Relaxed structures: AlN

Films of AlN with (110) faces were cut to different thicknesses. Each has the bulk's composition, and bare surfaces. The in-plane lattice was held at the bulk's, and all atoms relaxed.

The (110) surface of AlN (F-43m), 13.9 Å film, relaxed in PBEsol:
18
Lattice="3.0955 0 0 0 4.3777 0 0 0 25.382" pbc="T T F"
N 0 1.145 6.51
Al 1.548 2.018 6.699
Al 0 0.015 8
N 1.548 3.314 8.04
N 0 1.105 9.591
Al 1.548 2.202 9.607
Al 0 0.018 11.139
N 1.548 3.301 11.145
N 0 1.11 12.691
Al 1.548 2.204 12.691
Al 0 0.018 14.242
N 1.548 3.301 14.237
N 0 1.105 15.79
Al 1.548 2.202 15.775
N 1.548 3.314 17.342
Al 0 0.015 17.382
Al 1.548 2.018 18.683
N 0 1.145 18.872

The (110) surface of AlN (F-43m), 18.6 Å film, relaxed in PBEsol:
24
Lattice="3.0955 0 0 0 4.3777 0 0 0 30.0252" pbc="T T F"
N 0 1.141 6.51
Al 1.548 2.014 6.699
Al 0 0.011 8
N 1.548 3.31 8.04
N 0 1.102 9.591
Al 1.548 2.198 9.607
Al 0 0.014 11.139
N 1.548 3.297 11.145
N 0 1.106 12.691
Al 1.548 2.2 12.692
Al 0 0.012 14.238
N 1.548 3.295 14.239
N 0 1.106 15.786
Al 1.548 2.201 15.787
Al 0 0.011 17.333
N 1.548 3.295 17.334
N 0 1.108 18.88
Al 1.548 2.203 18.886
Al 0 0.01 20.418
N 1.548 3.29 20.434
N 0 1.121 21.985
Al 1.548 2.2 22.025
Al 0 4.203 23.326
N 1.548 3.33 23.515
